Relaxed structures: SnSiGe2

In SnSiGe2, a fraction x of the Ge atoms was replaced by C. Every composition used one cell of 8 atoms with 4 of these sites, and the atoms and the lattice relaxed.

SnSiGe2 (Imm2), relaxed in PBE:
{"group": "Imm2", "cell": {"a": 4.149, "b": 13.744, "c": 7.227}, "sites": [["Ge", "4d", 0, 0.0901, 0.3446], ["Ge", "4d", 0, 0.1457, 0.6707], ["Si", "4d", 0, 0.4125, 0.3229], ["Sn", "4d", 0, 0.3415, 0.6619]]}

SnSiGeC (Imm2), unstable to distortion according to a learned potential, relaxed in PBE:
{"group": "Imm2", "cell": {"a": 3.151, "b": 11.826, "c": 7.908}, "sites": [["C", "4d", 0, 0.1601, 0.6746], ["Ge", "4d", 0, 0.1042, 0.4295], ["Si", "4d", 0, 0.3964, 0.2709], ["Sn", "4d", 0, 0.3488, 0.625]]}
